Relaxed structures: LiPtInPb

In LiPtInPb, every Li atom was replaced by Na, Cu or Cd. Each began in the structure of LiPtInPb, and the atoms and the lattice relaxed within its symmetry.

CuPtInPb (F-43m), held on the lattice of LiPtInPb, relaxed in PBEsol (Quantum ESPRESSO):
{"group": "F-43m", "cell": {"a": 6.706}, "sites": [["Cu", "4a", 0, 0, 0], ["In", "4c", 0.25, 0.25, 0.25], ["Pb", "4d", 0.25, 0.25, 0.75], ["Pt", "4b", 0, 0, 0.5]]}
